Trigonal GaB3N2P2 from first principles

GaB3N2P2 was derived from AlB3N2P2 (P3m1; itself made from BN by substitution) by replacing Al by Ga.

How was it computed?
PBEsol: plane-wave DFT (VASP), gave the structure
HSE06@PBE: hybrid DFT (GPAW), at the PBEsol geometry
PET-OMat-S: machine-learned potential, relaxed for itself

Computing times, on virtual CPUs of a shared server
Method | k-points | One run
PBEsol (VASP) | 14×14×4 | not given
TPSS (VASP) | 14×14×4 | not given
HSE06@PBE (GPAW) | 8×8×2 | 4 min on 2 CPUs
PET-OMat-S | n/a | under 1 s on 1 CPU
One run is the wall time to compute the 8-atom cell from scratch, at fixed geometry with those k-points, plus any analysis of its bands, orbitals and charges, which differs between methods.

A machine-learned potential finds that this structure, once disturbed, distorts and gains at least 150 meV per atom. The formation energy's elemental references include orthorhombic P.

Where are the atoms?
The crystal is trigonal (P3m1). Its primitive cell in POSCAR format:
GaB3N2P2
1.0
3.0459 0 0
-1.5229 2.6378 0
0 0 10.1056
B N Ga P
3 2 1 2
Direct
0 0 0.4983
0.6667 0.3333 0.2305
0.6667 0.3333 0.7621
0.6667 0.3333 0.0746
0 0 0.8093
0 0 0.0032
0 0 0.3052
0.6667 0.3333 0.5669

What does the calculation predict?
Property | Method and value
Band gap (eV) | PBEsol gives 0.53, HSE06@PBE gives 1.48
Formation energy (eV/atom) | PBEsol gives −0.349, PET-OMat-S gives −0.291
Volume per atom (Å³) | PBEsol gives 10.15, PET-OMat-S gives 10.34
Bulk modulus (GPa) | PET-OMat-S gives 174
Harmonic-mean electron mass (m_e) | PBEsol gives 0.343

In PBEsol the gap is direct; the valence edge is mainly P p and B p; the conduction edge is mainly N s and B s. The tight-binding model GFN1-xTB disagrees on the band gap, giving 0.08 eV.

What is known of its stability?
At 0 K, PET-OMat-S finds it unstable, with imaginary vibration in a supercell of 32 atoms (down to 204i cm⁻¹).